Relaxed structures: Sn4PtS10

In Sn4PtS10, one S atom in 30 (site 3 of 5) was replaced by P, Se or Sb. All runs used one cell of 45 atoms, in which the atoms and the lattice relaxed.

Sn4PtS10 (P-3m1), relaxed in r2SCAN+rVV10:
{"group": "P-3m1", "cell": {"a": 3.635, "c": 29.042}, "sites": [["Pt", "1b", 0, 0, 0.5], ["S", "2d", "1/3", "2/3", 0.0526], ["S", "2d", "1/3", "2/3", 0.2591], ["S", "2d", "1/3", "2/3", 0.4593], ["S", "2d", "1/3", "2/3", 0.6394], ["S", "2d", "1/3", "2/3", 0.846], ["Sn", "2c", 0, 0, 0.1033], ["Sn", "2c", 0, 0, 0.3098]]}

P substituting for S (site 3 of 5) in Sn4PtS10 (P-3m1), 1 in 30, spin-polarized, relaxed in r2SCAN+D3(BJ):
{"group": "P31m", "cell": {"a": 6.319, "c": 28.656}, "sites": [["P", "1a", 0, 0, 0.947], ["Pt", "3c", 0, 0.3333, 0.5003], ["S", "1a", 0, 0, 0.1523], ["S", "1a", 0, 0, 0.3599], ["S", "1a", 0, 0, 0.5413], ["S", "1a", 0, 0, 0.7428], ["S", "2b", "1/3", "2/3", 0.1518], ["S", "2b", "1/3", "2/3", 0.3599], ["S", "2b", "1/3", "2/3", 0.5413], ["S", "2b", "1/3", "2/3", 0.7428], ["S", "2b", "1/3", "2/3", 0.9502], ["S", "3c", 0, 0.665, 0.8471], ["S", "3c", 0, 0.6666, 0.2576], ["S", "3c", 0, 0.6667, 0.6405], ["S", "3c", 0, 0.6667, 0.4594], ["S", "3c", 0, 0.6685, 0.0496], ["Sn", "3c", 0, 0.3325, 0.1009], ["Sn", "3c", 0, 0.3333, 0.6917], ["Sn", "3c", 0, 0.3334, 0.3088], ["Sn", "3c", 0, 0.341, 0.899]]}

P substituting for S (site 3 of 5) in Sn4PtS10 (P-3m1), 1 in 30, spin-polarized, relaxed in rVV10:
{"group": "P31m", "cell": {"a": 6.465, "c": 27.939}, "sites": [["P", "1a", 0, 0, 0.9496], ["Pt", "3c", 0, 0.3334, 0.5006], ["S", "1a", 0, 0, 0.1545], ["S", "1a", 0, 0, 0.3633], ["S", "1a", 0, 0, 0.5431], ["S", "1a", 0, 0, 0.7444], ["S", "2b", "1/3", "2/3", 0.1538], ["S", "2b", "1/3", "2/3", 0.3634], ["S", "2b", "1/3", "2/3", 0.5431], ["S", "2b", "1/3", "2/3", 0.7444], ["S", "2b", "1/3", "2/3", 0.9518], ["S", "3c", 0, 0.663, 0.8443], ["S", "3c", 0, 0.6665, 0.2564], ["S", "3c", 0, 0.6666, 0.6374], ["S", "3c", 0, 0.6667, 0.4582], ["S", "3c", 0, 0.6694, 0.047], ["Sn", "3c", 0, 0.332, 0.1006], ["Sn", "3c", 0, 0.3332, 0.691], ["Sn", "3c", 0, 0.3334, 0.3099], ["Sn", "3c", 0, 0.3385, 0.8986]]}

P substituting for S (site 3 of 5) in Sn4PtS10 (P-3m1), 1 in 30, spin-polarized, relaxed in r2SCAN+rVV10:
{"group": "P31m", "cell": {"a": 6.322, "c": 28.712}, "sites": [["P", "1a", 0, 0, 0.9468], ["Pt", "3c", 0, 0.3333, 0.5004], ["S", "1a", 0, 0, 0.1524], ["S", "1a", 0, 0, 0.3602], ["S", "1a", 0, 0, 0.5413], ["S", "1a", 0, 0, 0.7426], ["S", "2b", "1/3", "2/3", 0.1519], ["S", "2b", "1/3", "2/3", 0.3602], ["S", "2b", "1/3", "2/3", 0.5413], ["S", "2b", "1/3", "2/3", 0.7426], ["S", "2b", "1/3", "2/3", 0.95], ["S", "3c", 0, 0.665, 0.8469], ["S", "3c", 0, 0.6666, 0.2579], ["S", "3c", 0, "2/3", 0.6402], ["S", "3c", 0, 0.6667, 0.4595], ["S", "3c", 0, 0.6684, 0.0497], ["Sn", "3c", 0, 0.3325, 0.101], ["Sn", "3c", 0, 0.3333, 0.6915], ["Sn", "3c", 0, 0.3334, 0.3091], ["Sn", "3c", 0, 0.3411, 0.8987]]}

Se substituting for S (site 3 of 5) in Sn4PtS10 (P-3m1), 1 in 30, relaxed in r2SCAN+D3(BJ):
{"group": "P31m", "cell": {"a": 6.303, "c": 29.022}, "sites": [["Pt", "3c", 0, "1/3", 0.4999], ["S", "1a", 0, 0, 0.1551], ["S", "1a", 0, 0, 0.3611], ["S", "1a", 0, 0, 0.5405], ["S", "1a", 0, 0, 0.7399], ["S", "2b", "1/3", "2/3", 0.1552], ["S", "2b", "1/3", "2/3", 0.3611], ["S", "2b", "1/3", "2/3", 0.5405], ["S", "2b", "1/3", "2/3", 0.7399], ["S", "2b", "1/3", "2/3", 0.9459], ["S", "3c", 0, 0.6661, 0.0539], ["S", "3c", 0, "2/3", 0.4593], ["S", "3c", 0, 0.6667, 0.6387], ["S", "3c", 0, 0.6667, 0.2598], ["S", "3c", 0, 0.6676, 0.8445], ["Se", "1a", 0, 0, 0.9512], ["Sn", "3c", 0, 0.3333, 0.3105], ["Sn", "3c", 0, 0.3333, 0.6893], ["Sn", "3c", 0, 0.3333, 0.1045], ["Sn", "3c", 0, 0.3362, 0.8952]]}

Se substituting for S (site 3 of 5) in Sn4PtS10 (P-3m1), 1 in 30, relaxed in rVV10:
{"group": "P31m", "cell": {"a": 6.446, "c": 28.419}, "sites": [["Pt", "3c", 0, 0.3333, 0.4999], ["S", "1a", 0, 0, 0.1576], ["S", "1a", 0, 0, 0.3641], ["S", "1a", 0, 0, 0.5418], ["S", "1a", 0, 0, 0.741], ["S", "2b", "1/3", "2/3", 0.1578], ["S", "2b", "1/3", "2/3", 0.3641], ["S", "2b", "1/3", "2/3", 0.5418], ["S", "2b", "1/3", "2/3", 0.741], ["S", "2b", "1/3", "2/3", 0.9474], ["S", "3c", 0, 0.6659, 0.0524], ["S", "3c", 0, "2/3", 0.4579], ["S", "3c", 0, 0.6667, 0.6356], ["S", "3c", 0, 0.6667, 0.2588], ["S", "3c", 0, 0.6674, 0.8419], ["Se", "1a", 0, 0, 0.9531], ["Sn", "3c", 0, 0.3333, 0.3114], ["Sn", "3c", 0, 0.3334, 0.6884], ["Sn", "3c", 0, 0.3334, 0.1051], ["Sn", "3c", 0, 0.3367, 0.8947]]}

Se substituting for S (site 3 of 5) in Sn4PtS10 (P-3m1), 1 in 30, relaxed in r2SCAN+rVV10:
{"group": "P31m", "cell": {"a": 6.306, "c": 29.095}, "sites": [["Pt", "3c", 0, "1/3", 0.4999], ["S", "1a", 0, 0, 0.155], ["S", "1a", 0, 0, 0.361], ["S", "1a", 0, 0, 0.5405], ["S", "1a", 0, 0, 0.7399], ["S", "2b", "1/3", "2/3", 0.1551], ["S", "2b", "1/3", "2/3", 0.361], ["S", "2b", "1/3", "2/3", 0.5405], ["S", "2b", "1/3", "2/3", 0.7399], ["S", "2b", "1/3", "2/3", 0.9459], ["S", "3c", 0, 0.6661, 0.0539], ["S", "3c", 0, "2/3", 0.4594], ["S", "3c", 0, 0.6667, 0.6388], ["S", "3c", 0, 0.6667, 0.2598], ["S", "3c", 0, 0.6676, 0.8446], ["Se", "1a", 0, 0, 0.9511], ["Sn", "3c", 0, 0.3333, 0.3104], ["Sn", "3c", 0, 0.3333, 0.1045], ["Sn", "3c", 0, 0.3333, 0.6894], ["Sn", "3c", 0, 0.3362, 0.8953]]}

Sb substituting for S (site 3 of 5) in Sn4PtS10 (P-3m1), 1 in 30, spin-polarized, relaxed in r2SCAN+D3(BJ):
{"group": "P31m", "cell": {"a": 6.306, "c": 29.265}, "sites": [["Pt", "3c", 0, 0.3333, 0.4997], ["S", "1a", 0, 0, 0.1575], ["S", "1a", 0, 0, 0.3619], ["S", "1a", 0, 0, 0.54], ["S", "1a", 0, 0, 0.7377], ["S", "2b", "1/3", "2/3", 0.1578], ["S", "2b", "1/3", "2/3", 0.3619], ["S", "2b", "1/3", "2/3", 0.54], ["S", "2b", "1/3", "2/3", 0.7376], ["S", "2b", "1/3", "2/3", 0.9439], ["S", "3c", 0, 0.6611, 0.8407], ["S", "3c", 0, 0.6649, 0.0572], ["S", "3c", 0, 0.6667, 0.4595], ["S", "3c", 0, 0.6667, 0.2615], ["S", "3c", 0, 0.6669, 0.6372], ["Sb", "1a", 0, 0, 0.9587], ["Sn", "3c", 0, 0.3333, 0.3118], ["Sn", "3c", 0, 0.3334, 0.6875], ["Sn", "3c", 0, 0.3335, 0.1076], ["Sn", "3c", 0, 0.3349, 0.8913]]}

Sb substituting for S (site 3 of 5) in Sn4PtS10 (P-3m1), 1 in 30, spin-polarized, relaxed in rVV10:
{"group": "P31m", "cell": {"a": 6.452, "c": 28.578}, "sites": [["Pt", "3c", 0, 0.3333, 0.4997], ["S", "1a", 0, 0, 0.1591], ["S", "1a", 0, 0, 0.3647], ["S", "1a", 0, 0, 0.5413], ["S", "1a", 0, 0, 0.7393], ["S", "2b", "1/3", "2/3", 0.1595], ["S", "2b", "1/3", "2/3", 0.3647], ["S", "2b", "1/3", "2/3", 0.5413], ["S", "2b", "1/3", "2/3", 0.7391], ["S", "2b", "1/3", "2/3", 0.9468], ["S", "3c", 0, 0.6608, 0.8388], ["S", "3c", 0, 0.6645, 0.0543], ["S", "3c", 0, 0.6667, 0.458], ["S", "3c", 0, 0.6668, 0.26], ["S", "3c", 0, 0.667, 0.6345], ["Sb", "1a", 0, 0, 0.9625], ["Sn", "3c", 0, 0.3333, 0.3124], ["Sn", "3c", 0, 0.3334, 0.1072], ["Sn", "3c", 0, 0.3334, 0.6869], ["Sn", "3c", 0, 0.3366, 0.8916]]}

Sb substituting for S (site 3 of 5) in Sn4PtS10 (P-3m1), 1 in 30, spin-polarized, relaxed in r2SCAN+rVV10:
{"group": "P31m", "cell": {"a": 6.309, "c": 29.336}, "sites": [["Pt", "3c", 0, 0.3333, 0.4997], ["S", "1a", 0, 0, 0.1575], ["S", "1a", 0, 0, 0.362], ["S", "1a", 0, 0, 0.5399], ["S", "1a", 0, 0, 0.7376], ["S", "2b", "1/3", "2/3", 0.1578], ["S", "2b", "1/3", "2/3", 0.362], ["S", "2b", "1/3", "2/3", 0.5399], ["S", "2b", "1/3", "2/3", 0.7374], ["S", "2b", "1/3", "2/3", 0.9439], ["S", "3c", 0, 0.6611, 0.8407], ["S", "3c", 0, 0.6649, 0.0573], ["S", "3c", 0, 0.6667, 0.4595], ["S", "3c", 0, 0.6667, 0.2617], ["S", "3c", 0, 0.6669, 0.6372], ["Sb", "1a", 0, 0, 0.9586], ["Sn", "3c", 0, 0.3333, 0.3119], ["Sn", "3c", 0, 0.3334, 0.6874], ["Sn", "3c", 0, 0.3334, 0.1076], ["Sn", "3c", 0, 0.3349, 0.8913]]}
